Relaxed structures: In8Al2P8BiSb

Biaxial strain was applied to In8Al2P8BiSb in the (010) plane. Positive strain is tensile. Indices refer to the conventional cell of the ordered crystal (Pm). On the hexagonal axes of the simpler crystal in which Bi and Sb aren't told apart, (010) is of the type {11-20}. The atoms and the rest of the lattice relaxed, so that the only stress is the imposed one.

In8Al2P8BiSb (Pm), relaxed in vdW-DF2 (VASP) (doubtful: the k-mesh, or the interpolation on it, may be too coarse):
{"group": "Pm", "cell": {"a": 7.585, "b": 4.371, "c": 18.002, "beta": 98.11}, "sites": [["Al", "1a", 0.16, 0, 0.4668], ["Al", "1b", 0.6487, 0.5, 0.4683], ["Bi", "1a", 0.8042, 0, 0.4082], ["In", "1a", 0.3474, 0, 0.0443], ["In", "1a", 0.5501, 0, 0.6523], ["In", "1a", 0.7464, 0, 0.2394], ["In", "1a", 0.9493, 0, 0.847], ["In", "1b", 0.0505, 0.5, 0.6504], ["In", "1b", 0.2481, 0.5, 0.243], ["In", "1b", 0.4485, 0.5, 0.8481], ["In", "1b", 0.849, 0.5, 0.0435], ["P", "1a", 0.2019, 0, 0.6013], ["P", "1a", 0.3964, 0, 0.1931], ["P", "1a", 0.5995, 0, 0.8], ["P", "1a", 0.9991, 0, 0.9952], ["P", "1b", 0.0997, 0.5, 0.7985], ["P", "1b", 0.499, 0.5, 0.9965], ["P", "1b", 0.7, 0.5, 0.6025], ["P", "1b", 0.899, 0.5, 0.1921], ["Sb", "1b", 0.3032, 0.5, 0.4093]]}

In8Al2P8BiSb (Pm), -2% biaxial strain in the (010) plane, relaxed in r2SCAN (VASP):
{"group": "Pm", "cell": {"a": 7.164, "b": 4.296, "c": 17.009, "beta": 98.0}, "sites": [["Al", "1a", 0.1591, 0, 0.4646], ["Al", "1b", 0.6507, 0.5, 0.466], ["Bi", "1a", 0.7979, 0, 0.4076], ["In", "1a", 0.3504, 0, 0.0441], ["In", "1a", 0.5519, 0, 0.6514], ["In", "1a", 0.7503, 0, 0.2392], ["In", "1a", 0.9513, 0, 0.8465], ["In", "1b", 0.0521, 0.5, 0.6495], ["In", "1b", 0.2516, 0.5, 0.2423], ["In", "1b", 0.4505, 0.5, 0.8477], ["In", "1b", 0.8518, 0.5, 0.0433], ["P", "1a", 0.1996, 0, 0.603], ["P", "1a", 0.3965, 0, 0.1942], ["P", "1a", 0.5977, 0, 0.8013], ["P", "1a", 0.9981, 0, 0.9964], ["P", "1b", 0.0979, 0.5, 0.7997], ["P", "1b", 0.498, 0.5, 0.9977], ["P", "1b", 0.698, 0.5, 0.6043], ["P", "1b", 0.8989, 0.5, 0.1933], ["Sb", "1b", 0.2978, 0.5, 0.408]]}

In8Al2P8BiSb (Pm), -2% biaxial strain in the (010) plane, relaxed in PBEsol (VASP) (doubtful: the k-mesh, or the interpolation on it, may be too coarse):
{"group": "Pm", "cell": {"a": 7.153, "b": 4.284, "c": 17.005, "beta": 98.07}, "sites": [["Al", "1a", 0.1611, 0, 0.4657], ["Al", "1b", 0.6527, 0.5, 0.4673], ["Bi", "1a", 0.7968, 0, 0.4062], ["In", "1a", 0.3504, 0, 0.0437], ["In", "1a", 0.5515, 0, 0.6524], ["In", "1a", 0.75, 0, 0.2374], ["In", "1a", 0.9512, 0, 0.8466], ["In", "1b", 0.0517, 0.5, 0.6503], ["In", "1b", 0.2515, 0.5, 0.241], ["In", "1b", 0.4504, 0.5, 0.8479], ["In", "1b", 0.8519, 0.5, 0.0427], ["P", "1a", 0.1992, 0, 0.604], ["P", "1a", 0.3963, 0, 0.1937], ["P", "1a", 0.5975, 0, 0.8018], ["P", "1a", 0.9983, 0, 0.9963], ["P", "1b", 0.0979, 0.5, 0.8], ["P", "1b", 0.4982, 0.5, 0.9978], ["P", "1b", 0.6974, 0.5, 0.6056], ["P", "1b", 0.8991, 0.5, 0.1927], ["Sb", "1b", 0.297, 0.5, 0.4068]]}

In8Al2P8BiSb (Pm), -2% biaxial strain in the (010) plane, relaxed in vdW-DF2 (VASP) (doubtful: the k-mesh, or the interpolation on it, may be too coarse):
{"group": "Pm", "cell": {"a": 7.434, "b": 4.438, "c": 17.642, "beta": 98.12}, "sites": [["Al", "1a", 0.1621, 0, 0.466], ["Al", "1b", 0.6527, 0.5, 0.4676], ["Bi", "1a", 0.7988, 0, 0.4084], ["In", "1a", 0.3494, 0, 0.0439], ["In", "1a", 0.5517, 0, 0.652], ["In", "1a", 0.7485, 0, 0.2389], ["In", "1a", 0.9508, 0, 0.8464], ["In", "1b", 0.0518, 0.5, 0.6498], ["In", "1b", 0.25, 0.5, 0.2423], ["In", "1b", 0.4499, 0.5, 0.8477], ["In", "1b", 0.851, 0.5, 0.043], ["P", "1a", 0.2, 0, 0.6018], ["P", "1a", 0.3956, 0, 0.1938], ["P", "1a", 0.5979, 0, 0.8008], ["P", "1a", 0.9982, 0, 0.9959], ["P", "1b", 0.0982, 0.5, 0.7991], ["P", "1b", 0.4981, 0.5, 0.9972], ["P", "1b", 0.6979, 0.5, 0.6033], ["P", "1b", 0.8982, 0.5, 0.1927], ["Sb", "1b", 0.2992, 0.5, 0.4092]]}

In8Al2P8BiSb (Pm), -1% biaxial strain in the (010) plane, relaxed in r2SCAN (VASP):
{"group": "Pm", "cell": {"a": 7.237, "b": 4.265, "c": 17.183, "beta": 98.0}, "sites": [["Al", "1a", 0.1597, 0, 0.4649], ["Al", "1b", 0.6512, 0.5, 0.4662], ["Bi", "1a", 0.8006, 0, 0.4075], ["In", "1a", 0.3491, 0, 0.0444], ["In", "1a", 0.5511, 0, 0.6517], ["In", "1a", 0.748, 0, 0.2396], ["In", "1a", 0.9504, 0, 0.8469], ["In", "1b", 0.0512, 0.5, 0.6499], ["In", "1b", 0.2493, 0.5, 0.2426], ["In", "1b", 0.4497, 0.5, 0.8479], ["In", "1b", 0.8504, 0.5, 0.0437], ["P", "1a", 0.2008, 0, 0.6026], ["P", "1a", 0.3961, 0, 0.1938], ["P", "1a", 0.5987, 0, 0.8008], ["P", "1a", 0.9986, 0, 0.9961], ["P", "1b", 0.0989, 0.5, 0.7993], ["P", "1b", 0.4985, 0.5, 0.9973], ["P", "1b", 0.6991, 0.5, 0.6038], ["P", "1b", 0.8985, 0.5, 0.193], ["Sb", "1b", 0.3003, 0.5, 0.4078]]}

In8Al2P8BiSb (Pm), -1% biaxial strain in the (010) plane, relaxed in PBEsol (VASP) (doubtful: the k-mesh, or the interpolation on it, may be too coarse):
{"group": "Pm", "cell": {"a": 7.226, "b": 4.251, "c": 17.179, "beta": 98.07}, "sites": [["Al", "1a", 0.1617, 0, 0.4661], ["Al", "1b", 0.6531, 0.5, 0.4676], ["Bi", "1a", 0.7995, 0, 0.406], ["In", "1a", 0.3488, 0, 0.0439], ["In", "1a", 0.551, 0, 0.6527], ["In", "1a", 0.7474, 0, 0.2378], ["In", "1a", 0.9502, 0, 0.8469], ["In", "1b", 0.0512, 0.5, 0.6507], ["In", "1b", 0.249, 0.5, 0.2413], ["In", "1b", 0.4494, 0.5, 0.8482], ["In", "1b", 0.8503, 0.5, 0.0431], ["P", "1a", 0.2007, 0, 0.6037], ["P", "1a", 0.3959, 0, 0.1933], ["P", "1a", 0.5985, 0, 0.8014], ["P", "1a", 0.9986, 0, 0.996], ["P", "1b", 0.0989, 0.5, 0.7997], ["P", "1b", 0.4986, 0.5, 0.9973], ["P", "1b", 0.6989, 0.5, 0.6051], ["P", "1b", 0.8986, 0.5, 0.1924], ["Sb", "1b", 0.2996, 0.5, 0.4066]]}

In8Al2P8BiSb (Pm), -1% biaxial strain in the (010) plane, relaxed in vdW-DF2 (VASP) (doubtful: the k-mesh, or the interpolation on it, may be too coarse):
{"group": "Pm", "cell": {"a": 7.51, "b": 4.41, "c": 17.822, "beta": 98.12}, "sites": [["Al", "1a", 0.1627, 0, 0.4665], ["Al", "1b", 0.653, 0.5, 0.4679], ["Bi", "1a", 0.8011, 0, 0.4084], ["In", "1a", 0.3481, 0, 0.0441], ["In", "1a", 0.5511, 0, 0.6521], ["In", "1a", 0.7471, 0, 0.2393], ["In", "1a", 0.9499, 0, 0.8467], ["In", "1b", 0.0512, 0.5, 0.6501], ["In", "1b", 0.2484, 0.5, 0.2425], ["In", "1b", 0.4491, 0.5, 0.8478], ["In", "1b", 0.8497, 0.5, 0.0433], ["P", "1a", 0.2009, 0, 0.6016], ["P", "1a", 0.3957, 0, 0.1934], ["P", "1a", 0.5986, 0, 0.8004], ["P", "1a", 0.9983, 0, 0.9956], ["P", "1b", 0.0988, 0.5, 0.7988], ["P", "1b", 0.4982, 0.5, 0.9968], ["P", "1b", 0.6988, 0.5, 0.6029], ["P", "1b", 0.8981, 0.5, 0.1924], ["Sb", "1b", 0.3012, 0.5, 0.4092]]}

In8Al2P8BiSb (Pm), +1% biaxial strain in the (010) plane, relaxed in r2SCAN (VASP):
{"group": "Pm", "cell": {"a": 7.383, "b": 4.209, "c": 17.53, "beta": 98.0}, "sites": [["Al", "1a", 0.1599, 0, 0.4657], ["Al", "1b", 0.6511, 0.5, 0.4668], ["Bi", "1a", 0.8046, 0, 0.4072], ["In", "1a", 0.3467, 0, 0.0449], ["In", "1a", 0.5501, 0, 0.6522], ["In", "1a", 0.745, 0, 0.2401], ["In", "1a", 0.9487, 0, 0.8475], ["In", "1b", 0.05, 0.5, 0.6505], ["In", "1b", 0.2464, 0.5, 0.2431], ["In", "1b", 0.448, 0.5, 0.8484], ["In", "1b", 0.848, 0.5, 0.0442], ["P", "1a", 0.2028, 0, 0.6021], ["P", "1a", 0.3963, 0, 0.1932], ["P", "1a", 0.6001, 0, 0.8001], ["P", "1a", 0.9993, 0, 0.9955], ["P", "1b", 0.1003, 0.5, 0.7988], ["P", "1b", 0.4992, 0.5, 0.9966], ["P", "1b", 0.701, 0.5, 0.6031], ["P", "1b", 0.8985, 0.5, 0.1924], ["Sb", "1b", 0.304, 0.5, 0.4076]]}

In8Al2P8BiSb (Pm), +1% biaxial strain in the (010) plane, relaxed in PBEsol (VASP) (doubtful: the k-mesh, or the interpolation on it, may be too coarse):
{"group": "Pm", "cell": {"a": 7.372, "b": 4.18, "c": 17.526, "beta": 98.07}, "sites": [["Al", "1a", 0.1595, 0, 0.4669], ["Al", "1b", 0.6492, 0.5, 0.4682], ["Bi", "1a", 0.8052, 0, 0.4057], ["In", "1a", 0.3461, 0, 0.0444], ["In", "1a", 0.5504, 0, 0.6533], ["In", "1a", 0.7439, 0, 0.2384], ["In", "1a", 0.9484, 0, 0.8476], ["In", "1b", 0.0507, 0.5, 0.6515], ["In", "1b", 0.2459, 0.5, 0.242], ["In", "1b", 0.4477, 0.5, 0.8487], ["In", "1b", 0.8476, 0.5, 0.0437], ["P", "1a", 0.2041, 0, 0.6032], ["P", "1a", 0.396, 0, 0.1925], ["P", "1a", 0.6005, 0, 0.8006], ["P", "1a", 0.9995, 0, 0.9953], ["P", "1b", 0.1007, 0.5, 0.7991], ["P", "1b", 0.4995, 0.5, 0.9965], ["P", "1b", 0.7023, 0.5, 0.6043], ["P", "1b", 0.8988, 0.5, 0.1917], ["Sb", "1b", 0.304, 0.5, 0.4065]]}

In8Al2P8BiSb (Pm), +1% biaxial strain in the (010) plane, relaxed in vdW-DF2 (VASP) (doubtful: the k-mesh, or the interpolation on it, may be too coarse):
{"group": "Pm", "cell": {"a": 7.662, "b": 4.347, "c": 18.182, "beta": 98.12}, "sites": [["Al", "1a", 0.1598, 0, 0.4672], ["Al", "1b", 0.6483, 0.5, 0.4687], ["Bi", "1a", 0.8053, 0, 0.4082], ["In", "1a", 0.3469, 0, 0.0445], ["In", "1a", 0.5493, 0, 0.6525], ["In", "1a", 0.7455, 0, 0.2396], ["In", "1a", 0.9488, 0, 0.8472], ["In", "1b", 0.0498, 0.5, 0.6507], ["In", "1b", 0.2473, 0.5, 0.2432], ["In", "1b", 0.4481, 0.5, 0.8482], ["In", "1b", 0.8484, 0.5, 0.0437], ["P", "1a", 0.2023, 0, 0.6011], ["P", "1a", 0.3967, 0, 0.1928], ["P", "1a", 0.6001, 0, 0.7996], ["P", "1a", 0.9996, 0, 0.9949], ["P", "1b", 0.1003, 0.5, 0.7983], ["P", "1b", 0.4995, 0.5, 0.9961], ["P", "1b", 0.7003, 0.5, 0.6023], ["P", "1b", 0.8992, 0.5, 0.1918], ["Sb", "1b", 0.3044, 0.5, 0.4095]]}

In8Al2P8BiSb (Pm), +2% biaxial strain in the (010) plane, relaxed in r2SCAN (VASP) (doubtful: the k-mesh, or the interpolation on it, may be too coarse):
{"group": "Pm", "cell": {"a": 7.456, "b": 4.181, "c": 17.704, "beta": 98.0}, "sites": [["Al", "1a", 0.1592, 0, 0.4671], ["Al", "1b", 0.649, 0.5, 0.4682], ["Bi", "1a", 0.8064, 0, 0.4064], ["In", "1a", 0.3458, 0, 0.0446], ["In", "1a", 0.5495, 0, 0.653], ["In", "1a", 0.7436, 0, 0.239], ["In", "1a", 0.9481, 0, 0.8477], ["In", "1b", 0.0497, 0.5, 0.6514], ["In", "1b", 0.2455, 0.5, 0.2425], ["In", "1b", 0.4475, 0.5, 0.8486], ["In", "1b", 0.8471, 0.5, 0.0439], ["P", "1a", 0.2039, 0, 0.6024], ["P", "1a", 0.3966, 0, 0.1926], ["P", "1a", 0.601, 0, 0.8], ["P", "1a", 0.9999, 0, 0.9951], ["P", "1b", 0.1011, 0.5, 0.7987], ["P", "1b", 0.4998, 0.5, 0.9962], ["P", "1b", 0.7021, 0.5, 0.6033], ["P", "1b", 0.8991, 0.5, 0.1918], ["Sb", "1b", 0.3051, 0.5, 0.4073]]}

In8Al2P8BiSb (Pm), +2% biaxial strain in the (010) plane, relaxed in PBEsol (VASP) (doubtful: the k-mesh, or the interpolation on it, may be too coarse):
{"group": "Pm", "cell": {"a": 7.445, "b": 4.154, "c": 17.7, "beta": 98.07}, "sites": [["Al", "1a", 0.1592, 0, 0.4672], ["Al", "1b", 0.6487, 0.5, 0.4684], ["Bi", "1a", 0.8065, 0, 0.4056], ["In", "1a", 0.3453, 0, 0.0446], ["In", "1a", 0.5498, 0, 0.6535], ["In", "1a", 0.743, 0, 0.2386], ["In", "1a", 0.9478, 0, 0.8479], ["In", "1b", 0.0501, 0.5, 0.6518], ["In", "1b", 0.245, 0.5, 0.2422], ["In", "1b", 0.4471, 0.5, 0.8489], ["In", "1b", 0.8467, 0.5, 0.0439], ["P", "1a", 0.2048, 0, 0.603], ["P", "1a", 0.3964, 0, 0.1922], ["P", "1a", 0.6011, 0, 0.8002], ["P", "1a", 0, 0, 0.995], ["P", "1b", 0.1013, 0.5, 0.7989], ["P", "1b", 0.4999, 0.5, 0.9961], ["P", "1b", 0.703, 0.5, 0.604], ["P", "1b", 0.8991, 0.5, 0.1914], ["Sb", "1b", 0.3051, 0.5, 0.4065]]}

In8Al2P8BiSb (Pm), +2% biaxial strain in the (010) plane, relaxed in vdW-DF2 (VASP) (doubtful: the k-mesh, or the interpolation on it, may be too coarse):
{"group": "Pm", "cell": {"a": 7.738, "b": 4.325, "c": 18.362, "beta": 98.12}, "sites": [["Al", "1a", 0.1598, 0, 0.4676], ["Al", "1b", 0.6482, 0.5, 0.469], ["Bi", "1a", 0.8065, 0, 0.4083], ["In", "1a", 0.3464, 0, 0.0446], ["In", "1a", 0.5488, 0, 0.6526], ["In", "1a", 0.7447, 0, 0.2398], ["In", "1a", 0.9483, 0, 0.8473], ["In", "1b", 0.0493, 0.5, 0.6508], ["In", "1b", 0.2465, 0.5, 0.2434], ["In", "1b", 0.4477, 0.5, 0.8483], ["In", "1b", 0.8479, 0.5, 0.0438], ["P", "1a", 0.2026, 0, 0.6009], ["P", "1a", 0.3968, 0, 0.1926], ["P", "1a", 0.6005, 0, 0.7993], ["P", "1a", 0, 0, 0.9947], ["P", "1b", 0.1006, 0.5, 0.798], ["P", "1b", 0.4999, 0.5, 0.9958], ["P", "1b", 0.7007, 0.5, 0.602], ["P", "1b", 0.8993, 0.5, 0.1916], ["Sb", "1b", 0.3055, 0.5, 0.4097]]}

In8Al2P8BiSb (Pm), +2% biaxial strain in the (010) plane, other dimensions held, relaxed in r2SCAN (VASP) (doubtful: the k-mesh, or the interpolation on it, may be too coarse):
{"group": "Pm", "cell": {"a": 7.456, "b": 4.232, "c": 17.704, "beta": 98.0}, "sites": [["Al", "1a", 0.1595, 0, 0.467], ["Al", "1b", 0.6493, 0.5, 0.4681], ["Bi", "1a", 0.8056, 0, 0.4067], ["In", "1a", 0.3464, 0, 0.0444], ["In", "1a", 0.5501, 0, 0.6529], ["In", "1a", 0.7443, 0, 0.2387], ["In", "1a", 0.9486, 0, 0.8476], ["In", "1b", 0.0504, 0.5, 0.6512], ["In", "1b", 0.2461, 0.5, 0.2423], ["In", "1b", 0.448, 0.5, 0.8485], ["In", "1b", 0.8477, 0.5, 0.0437], ["P", "1a", 0.2034, 0, 0.6026], ["P", "1a", 0.3962, 0, 0.1927], ["P", "1a", 0.6004, 0, 0.8002], ["P", "1a", 0.9994, 0, 0.9953], ["P", "1b", 0.1006, 0.5, 0.7989], ["P", "1b", 0.4993, 0.5, 0.9964], ["P", "1b", 0.7016, 0.5, 0.6035], ["P", "1b", 0.8987, 0.5, 0.1919], ["Sb", "1b", 0.3043, 0.5, 0.4076]]}

In8Al2P8BiSb (Pm), +2% biaxial strain in the (010) plane, other dimensions held, relaxed in PBEsol (VASP) (doubtful: the k-mesh, or the interpolation on it, may be too coarse):
{"group": "Pm", "cell": {"a": 7.445, "b": 4.209, "c": 17.7, "beta": 98.07}, "sites": [["Al", "1a", 0.1595, 0, 0.4671], ["Al", "1b", 0.6489, 0.5, 0.4683], ["Bi", "1a", 0.8054, 0, 0.406], ["In", "1a", 0.3462, 0, 0.0444], ["In", "1a", 0.5504, 0, 0.6533], ["In", "1a", 0.7438, 0, 0.2384], ["In", "1a", 0.9486, 0, 0.8477], ["In", "1b", 0.0506, 0.5, 0.6516], ["In", "1b", 0.2456, 0.5, 0.242], ["In", "1b", 0.4479, 0.5, 0.8486], ["In", "1b", 0.8476, 0.5, 0.0437], ["P", "1a", 0.2041, 0, 0.6031], ["P", "1a", 0.3959, 0, 0.1924], ["P", "1a", 0.6007, 0, 0.8004], ["P", "1a", 0.9996, 0, 0.9952], ["P", "1b", 0.1008, 0.5, 0.799], ["P", "1b", 0.4995, 0.5, 0.9963], ["P", "1b", 0.7023, 0.5, 0.6042], ["P", "1b", 0.8985, 0.5, 0.1915], ["Sb", "1b", 0.3041, 0.5, 0.4069]]}

In8Al2P8BiSb (Pm), +2% biaxial strain in the (010) plane, other dimensions held, relaxed in vdW-DF2 (VASP) (doubtful: the k-mesh, or the interpolation on it, may be too coarse):
{"group": "Pm", "cell": {"a": 7.738, "b": 4.371, "c": 18.362, "beta": 98.12}, "sites": [["Al", "1a", 0.1597, 0, 0.4675], ["Al", "1b", 0.6482, 0.5, 0.4689], ["Bi", "1a", 0.8056, 0, 0.4085], ["In", "1a", 0.3469, 0, 0.0444], ["In", "1a", 0.5492, 0, 0.6525], ["In", "1a", 0.7453, 0, 0.2396], ["In", "1a", 0.9487, 0, 0.8472], ["In", "1b", 0.0498, 0.5, 0.6508], ["In", "1b", 0.2471, 0.5, 0.2431], ["In", "1b", 0.4482, 0.5, 0.8482], ["In", "1b", 0.8484, 0.5, 0.0437], ["P", "1a", 0.2023, 0, 0.601], ["P", "1a", 0.3967, 0, 0.1926], ["P", "1a", 0.6001, 0, 0.7995], ["P", "1a", 0.9997, 0, 0.9948], ["P", "1b", 0.1003, 0.5, 0.7982], ["P", "1b", 0.4996, 0.5, 0.9959], ["P", "1b", 0.7003, 0.5, 0.6021], ["P", "1b", 0.8991, 0.5, 0.1917], ["Sb", "1b", 0.3047, 0.5, 0.4099]]}
